Relaxed structures from a DFT study of interstitial Na in Te (P3121)

They can include metastable forms and reference structures, such as a clean host or a free molecule. Learned potentials proposed many of the starting structures, and made any amorphous part.

A periodic cell (NaTe54, charge -1), relaxed in DD-RSH-CAM:
55
Lattice="-13.4167 0 0 -6.7084 -11.6192 0 -6.7084 3.8731 11.8911" pbc="T T T"
Te -18.481 -8.748 0.049
Te -13.969 -1.018 0.017
Te -9.531 -0.999 0.008
Te -14.176 -8.803 0.096
Te -16.258 -4.947 0.064
Te -5.219 -1.464 0.171
Te -9.247 -9.25 0.473
Te -7.679 -7.614 2.028
Te -14.502 -3.86 2.042
Te -9.998 -3.785 1.984
Te -7.798 0.024 2.022
Te -12.256 0.059 2.003
Te -12.39 -7.756 2.109
Te -16.734 -7.69 2.073
Te -5.632 -3.981 2.063
Te -3.368 -0.351 2.11
Te -11.74 -2.771 3.94
Te -18.426 -6.644 4.044
Te -14.09 -6.59 4.027
Te -9.497 -6.636 3.955
Te -16.276 -2.836 3.98
Te -7.311 -2.841 4.005
Te -5.032 0.955 3.98
Te -13.979 1.067 3.954
Te -9.514 1.094 3.972
Te -18.484 -8.855 6.029
Te -22.939 -8.764 6.001
Te -14.021 -8.759 5.994
Te -7.396 -4.98 5.998
Te -11.778 -4.93 5.956
Te -14.025 -1.088 5.967
Te -9.537 -1.056 5.988
Te -18.455 -0.998 6.027
Te -16.226 -4.986 6.061
Te -12.283 -7.599 7.942
Te -19.074 -3.775 7.925
Te -14.382 -3.816 7.918
Te -10.029 -3.821 7.936
Te -16.636 0.289 7.915
Te -16.738 -7.795 8.011
Te -21.15 -7.658 7.961
Te -12.284 0.015 7.959
Te -7.789 0.05 7.96
Te -15.969 -2.542 9.789
Te -18.437 1.287 9.818
Te -22.918 -6.616 9.88
Te -20.829 -2.761 9.886
Te -11.756 -2.779 9.913
Te -9.536 1.026 9.935
Te -14 1.083 9.909
Te -18.47 -6.988 10.01
Te -14.032 -6.57 9.959
Na -18.144 -4.015 10.979
Te -14.157 -1.258 11.889
Te -18.477 -0.819 11.885
